Relaxed structures: Ta2NbC3

One point defect at a time was put into Ta2NbC3: C vacancy (next to 6 Ta); C vacancy (next to 3 Nb and 3 Ta); Nb-on-Ta antisite. The perfect cell has 24 atoms. Its lattice was held, and the atoms relaxed.

A neutral C vacancy (next to 6 Ta) in Ta2NbC3 (P-3m1), 24-atom cell, relaxed in PBEsol (VASP):
{"group": "P-3m1", "cell": {"a": 6.284, "c": 7.705}, "sites": [["C", "2d", "1/3", "2/3", 0.1735], ["C", "3f", 0, 0.5, 0.5], ["C", "6i", 0.1663, 0.3326, 0.8312], ["Nb", "1a", 0, 0, 0], ["Nb", "3e", 0, 0.5, 0], ["Ta", "2d", "1/3", "2/3", 0.6661], ["Ta", "6i", 0.1691, 0.3381, 0.3312]]}

A neutral C vacancy (next to 3 Nb and 3 Ta) in Ta2NbC3 (P-3m1), 24-atom cell, relaxed in PBEsol (VASP):
{"group": "P3m1", "cell": {"a": 6.284, "c": 7.705}, "sites": [["C", "1b", "1/3", "2/3", 0.8362], ["C", "1c", "2/3", "1/3", 0.4957], ["C", "3d", 0.1663, 0.3326, 0.4997], ["C", "3d", 0.3327, 0.1664, 0.8319], ["C", "3d", 0.5001, 0.0002, 0.1686], ["Nb", "1c", "2/3", "1/3", 0.0021], ["Nb", "3d", 0.1702, 0.3405, 0.9977], ["Ta", "1a", 0, 0, 0.6693], ["Ta", "1b", "1/3", "2/3", 0.3294], ["Ta", "3d", 0.3391, 0.1695, 0.3346], ["Ta", "3d", 0.5001, 0.0002, 0.6671]]}

A neutral Nb-on-Ta antisite in Ta2NbC3 (P-3m1), 24-atom cell, relaxed in PBEsol (VASP):
{"group": "P3m1", "cell": {"a": 6.284, "c": 7.705}, "sites": [["C", "1a", 0, 0, 0.1687], ["C", "1b", "1/3", "2/3", 0.8315], ["C", "1c", "2/3", "1/3", 0.4998], ["C", "3d", 0.1676, 0.3351, 0.4994], ["C", "3d", 0.3353, 0.1677, 0.832], ["C", "3d", 0.5, 0.0001, 0.1685], ["Nb", "1a", 0, 0, 0.6683], ["Nb", "1c", "2/3", "1/3", 0.0011], ["Nb", "3d", 0.1659, 0.3318, 0.9991], ["Ta", "1b", "1/3", "2/3", 0.3309], ["Ta", "3d", 0.3322, 0.1661, 0.333], ["Ta", "3d", 0.5, 0, 0.6678]]}
